Relaxed structures: CeRu2Si2

In CeRu2Si2, every Ce atom was replaced by Y or La. Each began in the structure of CeRu2Si2, and the atoms and the lattice relaxed within its symmetry.

CeRu2Si2 (I4/mmm), relaxed in LDA (GPAW):
{"group": "I4/mmm", "cell": {"a": 4.13, "c": 9.57}, "sites": [["Ce", "2a", 0, 0, 0], ["Ru", "4d", 0, 0.5, 0.25], ["Si", "4e", 0, 0, 0.3688]]}

CeRu2Si2 (I4/mmm), relaxed in PBE (CP2K):
{"group": "I4/mmm", "cell": {"a": 4.213, "c": 9.777}, "sites": [["Ce", "2a", 0, 0, 0], ["Ru", "4d", 0, 0.5, 0.25], ["Si", "4e", 0, 0, 0.366]]}

LaRu2Si2 (I4/mmm), relaxed in PBE (CP2K):
{"group": "I4/mmm", "cell": {"a": 4.246, "c": 10.039}, "sites": [["La", "2a", 0, 0, 0], ["Ru", "4d", 0, 0.5, 0.25], ["Si", "4e", 0, 0, 0.3609]]}
